Relaxed structures: SrTa2O6

Films of SrTa2O6 with (010) faces were cut to different thicknesses. Each has the bulk's composition, and bare surfaces. Indices refer to the conventional cell of the ordered crystal (C2/m). The in-plane lattice was held at the bulk's, and all atoms relaxed.

The (010) surface of SrTa2O6 (C2/m), 3.9 Å film, relaxed in HSE06:
18
Lattice="9.6483 -0.01 0 -2.5941 7.1182 0 0 0 14.9291" pbc="T T F"
O 7.84 0.158 5.899
O -0.786 6.95 5.899
O 4.237 1.127 6.542
O 6.406 2.661 6.535
O 0.648 4.447 6.535
O 2.817 5.981 6.542
Ta 6.262 0.594 6.642
Ta 0.792 6.515 6.642
Sr 0 0 7.461
Sr 3.527 3.554 7.468
Ta 6.913 2.95 8.287
Ta 0.141 4.158 8.287
O 6.769 0.883 8.394
O -0.71 2.427 8.387
O 7.764 4.681 8.387
O 0.285 6.225 8.394
O 5.335 3.386 9.03
O 1.719 3.722 9.03

The (010) surface of SrTa2O6 (C2/m), 3.9 Å film, relaxed in PBEsol:
18
Lattice="9.5998 -0.0006 0 -2.5742 7.0802 0 0 0 14.9291" pbc="T T F"
O 7.825 0.167 5.9
O -0.8 6.913 5.9
O 4.209 1.141 6.536
O 6.37 2.664 6.527
O 0.655 4.416 6.527
O 2.816 5.939 6.536
Ta 6.235 0.595 6.644
Ta 0.79 6.485 6.644
Sr 0 0 7.476
Sr 3.513 3.54 7.453
Ta 6.877 2.944 8.285
Ta 0.148 4.135 8.285
O 6.742 0.875 8.402
O -0.697 2.399 8.393
O 7.722 4.681 8.393
O 0.283 6.204 8.402
O 5.287 3.373 9.029
O 1.738 3.707 9.029

The (010) surface of SrTa2O6 (C2/m), 3.9 Å film, relaxed in r2SCAN:
18
Lattice="9.661 -0.027 0 -2.6101 7.0934 0 0 0 14.9291" pbc="T T F"
O 7.87 0.126 5.924
O -0.819 6.94 5.924
O 4.246 1.126 6.524
O 6.428 2.644 6.525
O 0.623 4.422 6.525
O 2.805 5.94 6.524
Ta 6.278 0.572 6.641
Ta 0.773 6.494 6.641
Sr 3.525 3.533 7.405
Sr 0 0 7.524
Ta 6.909 2.934 8.288
Ta 0.142 4.132 8.288
O 6.758 0.862 8.405
O -0.721 2.407 8.405
O 7.772 4.659 8.405
O 0.293 6.204 8.405
O 5.316 3.38 9.005
O 1.734 3.687 9.005

The (010) surface of SrTa2O6 (C2/m), 3.9 Å film, relaxed in r2SCAN+rVV10:
18
Lattice="9.6275 -0.03 0 -2.6033 7.0443 0 0 0 14.9291" pbc="T T F"
O 7.858 0.121 5.926
O -0.834 6.894 5.926
O 4.233 1.126 6.501
O 6.413 2.636 6.529
O 0.611 4.378 6.529
O 2.791 5.889 6.501
Ta 6.261 0.566 6.63
Ta 0.763 6.448 6.63
Sr 3.512 3.507 7.378
Sr 0 0 7.551
Ta 6.878 2.911 8.299
Ta 0.146 4.103 8.299
O 6.726 0.841 8.4
O -0.721 2.381 8.428
O 7.745 4.633 8.428
O 0.298 6.174 8.4
O 5.282 3.357 9.003
O 1.742 3.658 9.003

The (010) surface of SrTa2O6 (C2/m), 5.8 Å film, relaxed in HSE06:
27
Lattice="9.6483 -0.01 0 -2.5941 7.1182 0 0 0 16.8581" pbc="T T F"
O 1.681 0.053 6.145
O 4.335 1.145 6.057
O 2.72 5.963 6.057
O 5.373 7.055 6.145
Ta 6.322 0.41 6.568
Sr 3.527 3.554 6.563
Ta 0.732 6.698 6.568
O 6.54 2.383 6.782
O 0.514 4.725 6.782
Sr 0 0 8.429
O 6.338 0.088 8.429
O -0.83 2.348 8.429
O 2 3.076 8.429
Ta 6.766 3.276 8.429
Ta 0.288 3.832 8.429
O 5.054 4.032 8.429
O 7.884 4.761 8.429
O 0.716 7.021 8.429
O 6.54 2.383 10.076
O 0.514 4.725 10.076
Ta 6.322 0.41 10.29
Sr 3.527 3.554 10.295
Ta 0.732 6.698 10.29
O 1.681 0.053 10.713
O 5.373 7.055 10.713
O 4.335 1.145 10.801
O 2.72 5.963 10.801

The (010) surface of SrTa2O6 (C2/m), 5.8 Å film, relaxed in PBEsol:
27
Lattice="9.5998 -0.0006 0 -2.5742 7.0802 0 0 0 16.8581" pbc="T T F"
O 7.875 0.045 5.895
O -0.849 7.034 5.895
O 4.32 1.153 6.144
O 2.706 5.927 6.144
Ta 6.299 0.438 6.585
Sr 3.513 3.54 6.583
Ta 0.726 6.642 6.585
O 6.475 2.421 6.785
O 0.551 4.658 6.785
Sr 0 0 8.429
O 6.625 0.065 8.429
O 8.755 2.303 8.429
O 2.011 2.982 8.429
Ta 6.722 3.302 8.429
Ta 0.304 3.777 8.429
O 5.015 4.097 8.429
O -1.729 4.777 8.429
O 0.4 7.015 8.429
O 6.475 2.421 10.073
O 0.551 4.658 10.073
Ta 6.299 0.438 10.273
Sr 3.513 3.54 10.275
Ta 0.726 6.642 10.273
O 4.32 1.153 10.714
O 2.706 5.927 10.714
O 7.875 0.045 10.963
O -0.849 7.034 10.963

The (010) surface of SrTa2O6 (C2/m), 5.8 Å film, relaxed in r2SCAN:
27
Lattice="9.661 -0.027 0 -2.6101 7.0934 0 0 0 16.8581" pbc="T T F"
O 4.329 1.136 6.035
O 2.722 5.93 6.035
O 1.665 0.05 6.191
O 5.386 7.016 6.191
Ta 6.332 0.398 6.57
Sr 3.525 3.533 6.556
Ta 0.719 6.668 6.57
O 6.531 2.377 6.773
O 0.52 4.689 6.773
Sr 0 0 8.429
O 6.303 0.075 8.429
O -0.852 2.331 8.429
O 1.998 3.025 8.429
Ta 6.763 3.265 8.429
Ta 0.288 3.801 8.429
O 5.053 4.042 8.429
O 7.903 4.736 8.429
O 0.748 6.991 8.429
O 6.531 2.377 10.085
O 0.52 4.689 10.085
Ta 6.332 0.398 10.289
Sr 3.525 3.533 10.302
Ta 0.719 6.668 10.289
O 1.665 0.05 10.667
O 5.386 7.016 10.667
O 4.329 1.136 10.823
O 2.722 5.93 10.823

The (010) surface of SrTa2O6 (C2/m), 5.8 Å film, relaxed in r2SCAN+rVV10:
27
Lattice="9.6275 -0.03 0 -2.6033 7.0443 0 0 0 16.8581" pbc="T T F"
O 4.309 1.131 6.031
O 2.716 5.884 6.031
O 1.648 0.047 6.209
O 5.376 6.967 6.209
Ta 6.313 0.401 6.57
Sr 3.512 3.507 6.558
Ta 0.712 6.614 6.57
O 6.499 2.38 6.765
O 0.525 4.635 6.765
Sr 0 0 8.429
O 6.266 0.089 8.429
O 8.76 2.275 8.429
O 1.991 2.972 8.429
Ta 6.736 3.253 8.429
Ta 0.288 3.761 8.429
O 5.033 4.043 8.429
O -1.736 4.739 8.429
O 0.758 6.926 8.429
O 6.499 2.38 10.093
O 0.525 4.635 10.093
Ta 6.313 0.401 10.288
Sr 3.512 3.507 10.3
Ta 0.712 6.614 10.288
O 1.648 0.047 10.649
O 5.376 6.967 10.649
O 4.309 1.131 10.827
O 2.716 5.884 10.827

The (010) surface of SrTa2O6 (C2/m), 7.7 Å film, relaxed in HSE06:
36
Lattice="9.6483 -0.01 0 -2.5941 7.1182 0 0 0 18.7872" pbc="T T F"
O 1.721 0.01 6.301
O 4.26 1.106 6.29
O 2.795 6.002 6.29
O 5.334 7.098 6.301
O 6.534 2.538 6.505
O 0.52 4.571 6.505
Ta 6.285 0.569 6.653
Sr 3.527 3.554 6.701
Ta 0.769 6.54 6.653
Sr 0 0 8.089
O -0.771 2.399 8.273
Ta 6.792 3.165 8.295
Ta 0.262 3.944 8.295
O 7.825 4.709 8.273
O 6.326 0.908 8.513
O 1.954 3.28 8.505
O 5.1 3.828 8.505
O 0.728 6.2 8.513
O 1.573 0.274 10.282
O 6.849 2.636 10.274
O 0.205 4.472 10.274
O 5.481 6.834 10.282
Ta 6.383 0.379 10.492
O 4.298 1.155 10.514
O 2.756 5.953 10.514
Ta 0.671 6.729 10.492
Sr 3.527 3.554 10.698
Sr 0 0 12.086
Ta 6.89 2.975 12.134
Ta 0.164 4.133 12.134
O 6.641 1.006 12.282
O 0.413 6.102 12.282
O -0.732 2.448 12.497
O 1.806 3.544 12.486
O 5.248 3.564 12.486
O 7.787 4.66 12.497

The (010) surface of SrTa2O6 (C2/m), 7.7 Å film, relaxed in PBEsol:
36
Lattice="9.5998 -0.0006 0 -2.5742 7.0802 0 0 0 18.7872" pbc="T T F"
O 1.688 0.001 6.308
O 4.228 1.115 6.276
O 2.797 5.964 6.276
O 5.338 7.079 6.308
O 6.489 2.55 6.496
O 0.537 4.529 6.496
Ta 6.254 0.575 6.657
Sr 3.513 3.54 6.72
Ta 0.772 6.504 6.657
Sr 0 0 8.099
O -0.772 2.372 8.272
Ta 6.758 3.158 8.292
Ta 0.268 3.921 8.292
O 7.797 4.707 8.272
O 6.286 0.913 8.517
O 1.967 3.252 8.525
O 5.059 3.828 8.525
O 0.739 6.167 8.517
O 1.546 0.288 10.262
O 6.826 2.626 10.27
O 0.199 4.453 10.27
O 5.48 6.792 10.262
Ta 6.355 0.381 10.495
O 4.285 1.168 10.515
O 2.741 5.912 10.515
Ta 0.671 6.699 10.495
Sr 3.513 3.54 10.688
Sr 0 0 12.067
Ta 6.859 2.964 12.13
Ta 0.167 4.116 12.13
O 6.624 0.989 12.291
O 0.402 6.091 12.291
O -0.716 2.424 12.511
O 1.825 3.539 12.479
O 5.201 3.541 12.479
O 7.741 4.655 12.511

The (010) surface of SrTa2O6 (C2/m), 7.7 Å film, relaxed in r2SCAN:
36
Lattice="9.661 -0.027 0 -2.6101 7.0934 0 0 0 18.7872" pbc="T T F"
O 1.715 0.009 6.302
O 4.264 1.101 6.279
O 2.787 5.965 6.279
O 5.336 7.057 6.302
O 6.537 2.529 6.5
O 0.514 4.537 6.5
Ta 6.297 0.552 6.652
Sr 3.525 3.533 6.687
Ta 0.754 6.514 6.652
Sr 0 0 8.106
O -0.785 2.379 8.277
Ta 6.789 3.151 8.295
Ta 0.262 3.916 8.295
O 7.836 4.687 8.277
O 6.327 0.888 8.514
O 1.957 3.244 8.511
O 5.094 3.822 8.511
O 0.724 6.178 8.514
O 1.568 0.289 10.277
O 6.859 2.618 10.274
O 0.191 4.448 10.274
O 5.483 6.778 10.277
Ta 6.397 0.356 10.492
O 4.311 1.154 10.51
O 2.74 5.913 10.51
Ta 0.653 6.711 10.492
Sr 3.525 3.533 10.681
Sr 0 0 12.1
Ta 6.889 2.954 12.135
Ta 0.162 4.112 12.135
O 6.649 0.977 12.287
O 0.402 6.089 12.287
O -0.738 2.432 12.508
O 1.81 3.524 12.485
O 5.241 3.542 12.485
O 7.789 4.635 12.508

The (010) surface of SrTa2O6 (C2/m), 7.7 Å film, relaxed in r2SCAN+rVV10:
36
Lattice="9.6275 -0.03 0 -2.6033 7.0443 0 0 0 18.7872" pbc="T T F"
O 1.7 0.018 6.304
O 4.251 1.099 6.275
O 2.774 5.915 6.275
O 5.325 6.997 6.304
O 6.516 2.522 6.501
O 0.508 4.492 6.501
Ta 6.281 0.546 6.649
Ta 0.743 6.468 6.649
Sr 3.512 3.507 6.688
Sr 0 0 8.119
O -0.794 2.353 8.29
Ta 6.762 3.131 8.302
Ta 0.262 3.883 8.302
O 7.818 4.661 8.29
O 6.305 0.881 8.51
O 1.955 3.204 8.517
O 5.07 3.81 8.517
O 0.72 6.134 8.51
O 1.558 0.303 10.27
O 6.835 2.596 10.277
O 0.189 4.418 10.277
O 5.467 6.711 10.27
Ta 6.378 0.346 10.486
O 4.306 1.154 10.497
O 2.718 5.861 10.497
Ta 0.646 6.668 10.486
Sr 3.512 3.507 10.668
Sr 0 0 12.099
Ta 6.859 2.931 12.138
Ta 0.166 4.084 12.138
O 6.623 0.955 12.286
O 0.401 6.06 12.286
O -0.739 2.408 12.513
O 1.812 3.49 12.483
O 5.212 3.525 12.483
O 7.763 4.607 12.513
